Trigonal Ta2Si3C3Sn2 from first principles

Ta2Si3C3Sn2 was built from Ge2Si3C3Sn2 (R3m; itself made from SiC by substitution) by replacing Ge by Ta.

We optimised the atoms and lattice with plane-wave rev-vdW-DF2 in VASP, keeping the symmetry. We then ran r2SCAN+rVV10 (VASP) on the result.

Computing times, on virtual CPUs of a shared server
Method | k-points | One run
rev-vdW-DF2 (VASP) | 11×11×11 | 2.6 min on 8 CPUs
r2SCAN+rVV10 (VASP) | 11×11×11 | 6.3 min on 8 CPUs
One run is the wall time to compute the 10-atom cell from scratch, at fixed geometry with those k-points, plus any analysis of its bands, orbitals and charges, which differs between methods.

A machine-learned potential finds that this structure, once disturbed, distorts and gains at least 183 meV per atom. The density of states is a broadened average over interpolated bands, and can be 20% or more from the value at the Fermi level itself. The formation energy's elemental references include diamond-cubic C.

The crystal is trigonal (R3m). Its primitive cell in fractional coordinates:
a, b, c = 3.13, 3.13, 18.15 Å; α, β, γ = 94.95°, 94.95°, 60°
C 0.9979 0.9979 0.9936
C 0.6187 0.6187 0.856
C 0.3771 0.3771 0.1312
Si 0.9632 0.9632 0.8895
Si 0.1548 0.1548 0.4645
Si 0.3432 0.3432 0.0295
Ta 0.2018 0.2018 0.6053
Ta 0.7837 0.7837 0.3512
Sn 0.5779 0.5779 0.7337
Sn 0.7318 0.7318 0.1953

In rev-vdW-DF2 it is unstable against its elements.

Formation energy (eV/atom): rev-vdW-DF2 gives 0.381
Volume per atom (Å³): rev-vdW-DF2 gives 15.32
Density of states at E_F (states/eV per atom): rev-vdW-DF2 gives 0.65, r2SCAN+rVV10 gives 0.56

It has no band gap in rev-vdW-DF2, and the states at the Fermi level are mainly Ta d.